Relaxed structures: SnGeO4

In SnGeO4, a fraction x of the Sn atoms was replaced by Zr. Every composition used one cell of 12 atoms with 2 of these sites, and the atoms and the lattice relaxed.

SnGeO4 (I-4m2), relaxed in PBEsol (VASP):
{"group": "I-4m2", "cell": {"a": 3.876, "c": 9.725}, "sites": [["Ge", "2a", 0, 0, 0], ["O", "4e", 0, 0, 0.1919], ["O", "4f", 0, 0.5, 0.5351], ["Sn", "2d", 0, 0.5, 0.75]]}

SnGeO4 (I-4m2), relaxed in vdW-DF-C09 (SIESTA):
{"group": "I-4m2", "cell": {"a": 3.943, "c": 9.785}, "sites": [["Ge", "2a", 0, 0, 0], ["O", "4e", 0, 0, 0.1925], ["O", "4f", 0, 0.5, 0.5349], ["Sn", "2d", 0, 0.5, 0.75]]}

ZrSnGe2O8 (C222), relaxed in vdW-DF-C09 (SIESTA):
{"group": "C222", "cell": {"a": 5.511, "b": 10.064, "c": 5.511}, "sites": [["Ge", "4k", 0.25, 0.25, 0.7504], ["O", "4g", 0, 0.2876, 0], ["O", "4h", 0, 0.2128, 0.5], ["O", "8l", 0.2474, 0.0612, 0.75], ["Sn", "2b", 0, 0.5, 0], ["Zr", "2d", 0, 0, 0.5]]}

ZrGeO4 (F222), relaxed in PBEsol (VASP):
{"group": "F222", "cell": {"a": 5.4, "b": 5.401, "c": 10.25}, "sites": [["Ge", "4a", 0, 0, 0], ["O", "8g", 0, 0, 0.1843], ["O", "8h", 0.25, 0.25, 0.5378], ["Zr", "4d", 0.25, 0.25, 0.75]]}

ZrGeO4 (started in F222), relaxed in vdW-DF-C09 (SIESTA):
{"group": "I-4m2", "cell": {"a": 3.848, "c": 10.337}, "sites": [["Ge", "2a", 0, 0, 0], ["O", "4e", 0, 0, 0.186], ["O", "4f", 0, 0.5, 0.0396], ["Zr", "2c", 0, 0.5, 0.25]]}
